Crystal record: La5Os3CoO16 (P-1)

The starting structure is that of La5MnOs3O16 (P-1), with Mn replaced by Co.

VASP relaxed the atoms and the lattice in PBE+U, with PBE PAW potentials (O, Co, La, Os), a 520 eV cutoff, Gaussian smearing of 0.05 eV, U = 3.32 eV on Co d and 4×4×2 k-points along the computed cell's own vectors. r2SCAN was run once at that geometry, with no U, from the same starting spins. The spins are collinear and spin–orbit coupling is left out, so no moment has an orbital part. An atom's moment is the part within a sphere round it, so the atoms' moments needn't add up to the cell's. In a test, such moments on V to Ni lay typically 0.2 to 0.4 μB from measured ordered moments. In a test, a search of spin orders like the one below ended with antiparallel spins for three in four known antiferromagnets, and with parallel ones for seven in eight ferromagnets.

Computing times, on virtual CPUs of a shared Intel Xeon server
Method | k-points | Work | Runs | Total CPU time
PBE+U (VASP) | 4×4×2 | 1 cell of 25 atoms, relaxed | 17 | 21 h
r2SCAN (VASP) | 4×4×2 | 1 cell of 25 atoms, fixed geometry | 1 | 9.2 h
A total includes any relaxation, mostly from another method's geometry, and further runs for band edges, spin states, other properties or references, whose cells and meshes can differ.

The PBE+U formation energy is against the pure elements, each relaxed by the same method but with no U on Co. It includes the fitted corrections of Wang et al. (2021) that the Materials Project uses: −0.687 eV for each O and −1.638 eV for each Co. In a test on known compounds, such values lay typically 0.05 eV per atom from measured enthalpies, and over 0.18 in one case of ten. It doesn't show whether the crystal is stable against other compounds.

Property | Method and value
Net spin moment of the 25-atom cell | PBE+U gives 0.00 μB, r2SCAN gives 0.00 μB
Formation energy | PBE+U gives −2.740 eV/atom
Volume | PBE+U gives 13.10 Å³ per atom

In PBE+U the state given has antiparallel spins that cancel, and a gap at the computed k-points. Its spins started with sizes of 4 μB on Co and 1 μB on some of the Os. The crystal was first relaxed from a start with parallel spins, and one other pattern of signs was then tried at that geometry. That lay 6 meV per atom of Co or Os below the first state, so it was relaxed in its turn and was taken further. The first had parallel spins, with a net moment of 5.93 μB for this cell. So small a difference leaves the true order open. While the symmetry was kept, the lowest of these states had partly filled d levels and no gap. So it was relaxed again with no symmetry, which lets the d orbitals fill otherwise. That lowered it by 28 meV per atom, and gave the structure and values here. The orders weren't compared again. Any distortions of under 0.02 Å were then averaged out.

The crystal is triclinic (P-1). Its 25-atom cell in extended XYZ format, in Å:
25
Lattice="5.6906 -0.009 0.0041 -0.0949 5.6958 0.0059 -0.6626 -0.7123 10.1065" pbc="T T T"
O 1.476 1.431 4.364
O 3.454 3.539 5.739
O 0.836 0.774 6.836
O 4.094 4.197 3.267
O 2.497 2.514 8.088
O 2.433 2.456 2.015
O 4.621 4.661 8.198
O 0.309 0.31 1.905
O 3.551 0.8 6.389
O 1.379 4.17 3.714
O 0.722 3.479 6.379
O 4.208 1.491 3.724
O 0.964 3.947 10.073
O 3.966 1.023 0.03
O 4.577 3.98 0.335
O 0.353 0.99 9.768
Co 2.134 2.129 10.105
La 2.75 0.011 2.039
La 2.18 4.96 8.064
La -0.01 2.725 2.089
La 4.939 2.246 8.014
La 5.263 5.329 5.057
Os 2.103 2.104 6.14
Os 2.827 2.867 3.963
Os 4.932 4.972 10.11

Spin moments in μB, in the same order of atoms:
PBE+U: −0.01 0.01 −0.04 0.03 0.02 0.03 −0.15 −0.15 −0.10 0.09 −0.10 0.09 −0.07 −0.07 −0.06 −0.06 2.68 −0.01 −0.02 −0.01 −0.03 0.00 −0.79 0.77 −1.89
r2SCAN: 0.02 −0.01 0.05 −0.05 0.05 0.02 −0.15 −0.16 0.14 −0.14 0.14 −0.15 −0.07 −0.07 −0.05 −0.05 2.63 −0.02 0.00 −0.02 0.00 0.00 1.20 −1.20 −2.01